Crystal record: Hf6Zr2C4N (C2/m)

This crystal was derived from Hf8C4N (R-3m) by replacing 25% of the Hf by Zr in an ordered pattern.

r2SCAN: meta-GGA DFT (our DFT code), gave the structure
HSE06: hybrid DFT (our DFT code), relaxed for itself
PBEsol: plane-wave DFT (our DFT code), relaxed for itself
PET-MAD-S 1.6: machine-learned potential, relaxed for itself

Computing times, on virtual CPUs of a shared AMD EPYC server
Method | k-points | One run
r2SCAN (our DFT code) | 6×6×6 | 3 min on 1 CPU
r2SCAN (VASP) | 6×6×6 | not given
PBEsol (our DFT code) | 6×6×6 | 2 min on 1 CPU
r2SCAN+SOC (our DFT code) | 6×6×6 | 3.1 min on 4 CPUs
HSE06 (our DFT code) | 6×6×6 | 66 s on 12 CPUs
HISS (our DFT code) | 6×6×6 | 88 s on 12 CPUs
PET-MAD-S 1.6 | n/a | under 1 s on 1 CPU
One run is the wall time to compute the 13-atom cell from scratch, at fixed geometry with those k-points, plus any analysis of its bands, orbitals and charges, which differs between methods.

The formation energy's elemental references include diamond-cubic C. HSE06 tends to make a metal's bands too wide and its moments too large, so a GGA is often nearer to measurement. The density of states is a broadened average over interpolated bands, and can be 20% or more from the value at the Fermi level itself. A review of the runs doubts the density of states, as the average over energy may be far from the value at the Fermi level itself, and can even change the other way.

Property | Method and value
Formation energy (eV/atom) | r2SCAN gives −1.052, HSE06 gives −1.012, PBEsol gives −0.981, PET-MAD-S 1.6 gives −1.031
Volume per atom (Å³) | r2SCAN gives 15.19, HSE06 gives 15.17, PBEsol gives 14.86, PET-MAD-S 1.6 gives 15.22
Bulk modulus (GPa) | PET-MAD-S 1.6 gives 143
Density of states within 0.4 eV of E_F (states/eV per atom) | r2SCAN gives 0.34, HSE06 gives 0.27, PBEsol gives 0.35

It has no band gap in r2SCAN, and the states at the Fermi level are mainly Hf d and Zr d. It has none in HSE06 or HISS either.

At 0 K, PET-MAD-S 1.6 finds no imaginary vibration at the zone centre.

The crystal is monoclinic (C2/m). Its primitive cell in extended XYZ format, in Å:
13
Lattice="3.3235 1.8524 5.3208 -3.2477 1.875 5.266 0.0575 -3.8045 5.3208" pbc="T T T"
C 0 0 0
C 0.038 1.864 5.293
C -1.595 -0.965 5.293
C 1.691 -0.976 5.321
N 0.067 -0.039 7.954
Hf 0.04 -0.023 4.069
Hf 0.094 -0.054 11.838
Hf 0.101 1.792 9.338
Hf 0.033 -1.869 6.569
Hf -1.501 -0.983 9.338
Hf 1.635 0.906 6.569
Zr 1.712 -0.989 9.309
Zr -1.579 0.912 6.598